Relaxed structures: RbNaH2

In RbNaH2, every Na atom was replaced by Li, K or Cs. Each began in the structure of RbNaH2, and the atoms and the lattice relaxed within its symmetry.

RbNaH2 (P4/mmm), relaxed in PBE+SOC (SIESTA):
{"group": "P4/mmm", "cell": {"a": 3.968, "c": 5.598}, "sites": [["H", "1b", 0, 0, 0.5], ["H", "1c", 0.5, 0.5, 0], ["Na", "1d", 0.5, 0.5, 0.5], ["Rb", "1a", 0, 0, 0]]}

RbLiH2 (P4/mmm), unstable to distortion according to a learned potential, relaxed in PBE (Quantum ESPRESSO):
{"group": "P4/mmm", "cell": {"a": 3.84, "c": 5.394}, "sites": [["H", "1b", 0, 0, 0.5], ["H", "1c", 0.5, 0.5, 0], ["Li", "1d", 0.5, 0.5, 0.5], ["Rb", "1a", 0, 0, 0]]}

RbLiH2 (P4/mmm), unstable to distortion according to a learned potential, relaxed in PBE+SOC (SIESTA):
{"group": "P4/mmm", "cell": {"a": 3.869, "c": 5.416}, "sites": [["H", "1b", 0, 0, 0.5], ["H", "1c", 0.5, 0.5, 0], ["Li", "1d", 0.5, 0.5, 0.5], ["Rb", "1a", 0, 0, 0]]}

RbKH2 (P4/mmm), relaxed in r2SCAN (VASP):
{"group": "P4/mmm", "cell": {"a": 4.132, "c": 5.848}, "sites": [["H", "1b", 0, 0, 0.5], ["H", "1c", 0.5, 0.5, 0], ["K", "1d", 0.5, 0.5, 0.5], ["Rb", "1a", 0, 0, 0]]}

RbKH2 (P4/mmm), relaxed in PBE+SOC (SIESTA):
{"group": "P4/mmm", "cell": {"a": 4.173, "c": 5.904}, "sites": [["H", "1b", 0, 0, 0.5], ["H", "1c", 0.5, 0.5, 0], ["K", "1d", 0.5, 0.5, 0.5], ["Rb", "1a", 0, 0, 0]]}

CsRbH2 (P4/mmm), relaxed in r2SCAN (VASP):
{"group": "P4/mmm", "cell": {"a": 4.395, "c": 6.231}, "sites": [["Cs", "1d", 0.5, 0.5, 0.5], ["H", "1b", 0, 0, 0.5], ["H", "1c", 0.5, 0.5, 0], ["Rb", "1a", 0, 0, 0]]}

CsRbH2 (P4/mmm), relaxed in PBE (Quantum ESPRESSO):
{"group": "P4/mmm", "cell": {"a": 4.424, "c": 6.272}, "sites": [["Cs", "1d", 0.5, 0.5, 0.5], ["H", "1b", 0, 0, 0.5], ["H", "1c", 0.5, 0.5, 0], ["Rb", "1a", 0, 0, 0]]}

CsRbH2 (P4/mmm), relaxed in PBE+SOC (SIESTA):
{"group": "P4/mmm", "cell": {"a": 4.433, "c": 6.282}, "sites": [["Cs", "1d", 0.5, 0.5, 0.5], ["H", "1b", 0, 0, 0.5], ["H", "1c", 0.5, 0.5, 0], ["Rb", "1a", 0, 0, 0]]}
